Trigonal NaLiNb2O6 from first principles

NaLiNb2O6 was modelled from KNbO3 (Pm-3m) by replacing K by Na, then relaxing it anew from a structure of space group R3m, then replacing 50% of the Na by Li in an ordered pattern.

The geometry is from PBEsol (VASP, 520 eV cutoff) under symmetry constraints. Values from the machine-learned potential MACE-MPA-0 follow a separate relaxation.

Computing times, on virtual CPUs of a shared server
Method | k-points | One run
PBEsol (VASP) | 7×7×7 | 3.3 min on 1 CPU
MACE-MPA-0 | n/a | under 1 s on 1 CPU
One run is the wall time to compute the 10-atom cell from scratch, at fixed geometry with those k-points, plus any analysis of its bands, orbitals and charges, which differs between methods.

A machine-learned potential finds that this structure, once disturbed, distorts and gains at least 37 meV per atom. In PBEsol, the conduction edge lies off the points of symmetry and was only roughly located, which at times puts the electron mass 10% or more off.

The crystal is trigonal (R3m). Its primitive cell in extended XYZ format, in Å:
10
Lattice="-5.5395 0 0 2.7697 -4.7973 0 -2.7697 -1.5991 4.6388" pbc="T T T"
O -1.336 -3.97 4.282
O -1.358 -0.784 2.007
O -4.203 -3.97 4.282
O -4.182 -0.784 2.007
O -5.539 -1.655 4.282
O -2.77 -3.23 2.007
Li -5.539 -3.198 2.954
Na -2.77 -4.797 0.061
Nb -2.77 -4.797 3.373
Nb -2.77 -1.599 1.098

Li has 3 O at 2.04 Å; Nb has 6 O at 1.87 to 2.12 Å.

Property | PBEsol | MACE-MPA-0
Band gap (eV) | 2.51 | n/a
Formation energy (eV/atom) | −2.589 | −2.563
Volume per atom (Å³) | 12.33 | 13.11
Harmonic-mean electron mass (m_e) | 0.750 | n/a
Harmonic-mean hole mass (m_e) | 1.60 | n/a

In PBEsol the gap is nearly direct in this ordered cell; the valence edge is mainly O p; the conduction edge is mainly Nb d.

At 0 K, MACE-MPA-0 finds it unstable, with imaginary vibration at the zone centre (down to 117i cm⁻¹).